Monoclinic PbCd5S3Se3 from first principles

The starting structure is that of CdSe (P6_3mc), with 1/2 of the Se replaced by S and 1/6 of the Cd replaced by Pb in one ordered arrangement.

We optimised the atoms and lattice with plane-wave PBEsol in Quantum ESPRESSO, keeping the symmetry. We then ran the hybrid HSE06@PBE (GPAW) and r2SCAN (VASP) on the result. For comparison we relaxed it with the machine-learned potential SevenNet-0+D3(BJ).

Computing times, on virtual CPUs of a shared Intel Xeon server
Method | k-points | One run
PBEsol (Quantum ESPRESSO) | 7×7×3 | 4.6 min on 8 CPUs
r2SCAN (VASP) | 7×7×3 | not given
HSE06@PBE (GPAW) | 4×4×2 | not given
SevenNet-0+D3(BJ) | n/a | under 1 s on 1 CPU
One run is the wall time to compute the 12-atom cell from scratch, at fixed geometry with those k-points, plus any analysis of its bands, orbitals and charges, which differs between methods.

Spin-orbit coupling is left out of the properties listed below, though the crystal holds Pb. The formation energy's elemental references include the S8 molecule.

Property | Method and value
Band gap (eV) | PBEsol gives 0.74, HSE06@PBE gives 1.51, r2SCAN gives 1.21
Formation energy (eV/atom) | PBEsol gives −0.528, SevenNet-0+D3(BJ) gives −0.577
Volume per atom (Å³) | PBEsol gives 27.69, SevenNet-0+D3(BJ) gives 28.13
Harmonic-mean electron mass (m_e) | PBEsol gives 0.189, r2SCAN gives 0.220

In PBEsol the gap is indirect.

At 0 K, SevenNet-0+D3(BJ) finds almost no stiffness against one strain.

Monoclinic, Cm (No. 8), with a = 15.412 Å, b = 4.279 Å, c = 10.286 Å, β = 101.6°
S 2a (0.8295, 0, 0.7885), 2a (0.5346, 0, 0.1774), 2a (0.9077, 0, 0.4256)
Se 2a (0.2519, 0, 0.0942), 2a (0.1813, 0, 0.4846), 2a (0.5613, 0, 0.7638)
Cd 2a (0.7147, 0, 0.9355), 2a (0.4031, 0, 0.2878), 2a (0.1205, 0, 0.2284), 2a (0.0471, 0, 0.6084), 2a (0.7780, 0, 0.5413)
Pb 2a (0.4219, 0, 0.9128)

Pb has 3 S at 2.74 to 2.92 and 1 Se at 2.88 Å.